Hf2SnSTeSe4 (P1)

This crystal was built from Hf2SnSSe5 (Cm; itself made from HfSe2 by substitution) by replacing 20% of the Se by Te in an ordered pattern.

How was it computed?
We optimised the atoms and lattice with plane-wave rVV10 in our DFT code. We then ran mTASK (VASP) on the result. For comparison we relaxed it with r2SCAN+D3(BJ) (our DFT code).

Computing times, on virtual CPUs of a shared AMD EPYC server
Method | k-points | One run
rVV10 (our DFT code) | 6×6×6 | 1.8 min on 2 CPUs
mTASK (VASP) | 6×6×6 | not given
r2SCAN+D3(BJ) (our DFT code) | 6×6×6 | 2 min on 2 CPUs
N12-SX (VASP) | 3×3×3 | not given
HSE06+D3(BJ) (VASP) | 3×3×3 | not given
One run is the wall time to compute the 9-atom cell from scratch, at fixed geometry with those k-points, plus any analysis of its bands, orbitals and charges, which differs between methods.

The formation energy's elemental references include the S8 molecule. mTASK is a more strongly nonlocal form of the meta-GGA TASK, made for the gaps of low-dimensional materials. The density of states is a broadened average over interpolated bands, and can be 20% or more from the value at the Fermi level itself. The geometry comes from the rVV10 functional, which tends to make lattice constants too large, by up to about 3%.

Where are the atoms?
data_Hf2SnSTeSe4
_symmetry_space_group_name_H-M 'P1'
_symmetry_Int_Tables_number 1
_cell_length_a 6.066
_cell_length_b 6.687
_cell_length_c 6.901
_cell_angle_alpha 61.21
_cell_angle_beta 87.96
_cell_angle_gamma 86.58
loop_
_atom_site_label
_atom_site_fract_x
_atom_site_fract_y
_atom_site_fract_z
S1 0.7695 0.9891 0.0227
Te1 0.7056 0.6981 0.6679
Se1 0.251 0.9687 0.6651
Se2 0.7404 0.3431 0.3169
Se3 0.2636 0.6675 0.3236
Se4 0.264 0.3276 0.0093
Sn1 0.9999 0.3288 0.6666
Hf1 0.0022 0.6608 0.0283
Hf2 0.0039 0.0162 0.2996

What does the calculation predict?
Property | Method and value
Formation energy (eV/atom) | rVV10 gives −0.895, r2SCAN+D3(BJ) gives −1.092
Volume per atom (Å³) | rVV10 gives 27.21, r2SCAN+D3(BJ) gives 26.80
Bulk modulus (GPa) | r2SCAN+D3(BJ) gives 29
Density of states within 0.4 eV of E_F (states/eV per atom) | rVV10 gives 0.37, mTASK gives 0.16

It has no band gap in rVV10, and the states at the Fermi level are mainly Se p and Te p.

What is known of its stability?
At 0 K, r2SCAN+D3(BJ) finds no imaginary vibration at the zone centre.